Relaxed structures: Cs3NbO8

One point defect at a time was put into Cs3NbO8: Cs vacancy (8-fold site); Cs vacancy (12-fold site). The perfect cell has 48 atoms. Its lattice was held, and the atoms relaxed.

A neutral Cs vacancy (8-fold site) in Cs3NbO8 (I-42m), 48-atom cell, spin-polarized, relaxed in r2SCAN:
{"group": "I-4m2", "cell": {"a": 10.519, "c": 16.56}, "sites": [["Cs", "2a", 0, 0, 0], ["Cs", "2c", 0, 0.5, 0.25], ["Cs", "2d", 0, 0.5, 0.75], ["Cs", "16j", 0.2439, 0.2443, 0.3808], ["Nb", "4e", 0, 0, 0.243], ["Nb", "4f", 0, 0.5, 0.0005], ["O", "8i", 0, 0.1324, 0.3298], ["O", "8i", 0, 0.133, 0.844], ["O", "8i", 0, 0.1947, 0.7639], ["O", "8i", 0, 0.1957, 0.2516], ["O", "8i", 0, 0.3045, 0.0104], ["O", "8i", 0, 0.3059, 0.5097], ["O", "8i", 0, 0.3701, 0.0894], ["O", "8i", 0, 0.3712, 0.5886]]}

A neutral Cs vacancy (8-fold site) in Cs3NbO8 (I-42m), 48-atom cell, spin-polarized, relaxed in PBEsol:
{"group": "I-4m2", "cell": {"a": 10.427, "c": 16.375}, "sites": [["Cs", "2a", 0, 0, 0], ["Cs", "2c", 0, 0.5, 0.25], ["Cs", "2d", 0, 0.5, 0.75], ["Cs", "16j", 0.2432, 0.2442, 0.3814], ["Nb", "4e", 0, 0, 0.2423], ["Nb", "4f", 0, 0.5, 0.0003], ["O", "8i", 0, 0.1333, 0.3301], ["O", "8i", 0, 0.1343, 0.8458], ["O", "8i", 0, 0.1961, 0.7653], ["O", "8i", 0, 0.1969, 0.2511], ["O", "8i", 0, 0.3034, 0.0112], ["O", "8i", 0, 0.3046, 0.5105], ["O", "8i", 0, 0.3695, 0.0905], ["O", "8i", 0, 0.3703, 0.5898]]}

A neutral Cs vacancy (12-fold site) in Cs3NbO8 (I-42m), 48-atom cell, spin-polarized, relaxed in r2SCAN:
{"group": "I-4", "cell": {"a": 10.519, "c": 16.56}, "sites": [["Cs", "2a", 0, 0, 0], ["Cs", "2b", 0, 0, 0.5], ["Cs", "2c", 0, 0.5, 0.25], ["Cs", "4e", 0, 0, 0.252], ["Cs", "4f", 0, 0.5, 0.5133], ["Cs", "8g", 0.2412, 0.7415, 0.6297], ["Nb", "8g", 0.2467, 0.2527, 0.1217], ["O", "8g", 0.0513, 0.2522, 0.1171], ["O", "8g", 0.054, 0.7476, 0.3635], ["O", "8g", 0.0556, 0.7582, 0.8741], ["O", "8g", 0.0597, 0.2459, 0.6083], ["O", "8g", 0.1122, 0.2542, 0.0365], ["O", "8g", 0.1124, 0.7477, 0.7951], ["O", "8g", 0.1235, 0.7512, 0.2859], ["O", "8g", 0.1286, 0.2448, 0.5304]]}

A neutral Cs vacancy (12-fold site) in Cs3NbO8 (I-42m), 48-atom cell, spin-polarized, relaxed in PBEsol:
{"group": "I-4", "cell": {"a": 10.427, "c": 16.375}, "sites": [["Cs", "2a", 0, 0, 0], ["Cs", "2b", 0, 0, 0.5], ["Cs", "2c", 0, 0.5, 0.25], ["Cs", "4e", 0, 0, 0.2523], ["Cs", "4f", 0, 0.5, 0.519], ["Cs", "8g", 0.2423, 0.7427, 0.6296], ["Nb", "8g", 0.2463, 0.2527, 0.1223], ["O", "8g", 0.0493, 0.2536, 0.1173], ["O", "8g", 0.0525, 0.748, 0.3622], ["O", "8g", 0.0548, 0.7583, 0.8736], ["O", "8g", 0.0588, 0.2453, 0.6078], ["O", "8g", 0.1099, 0.2553, 0.0364], ["O", "8g", 0.1125, 0.7489, 0.7936], ["O", "8g", 0.1226, 0.7514, 0.2843], ["O", "8g", 0.1282, 0.2447, 0.5296]]}
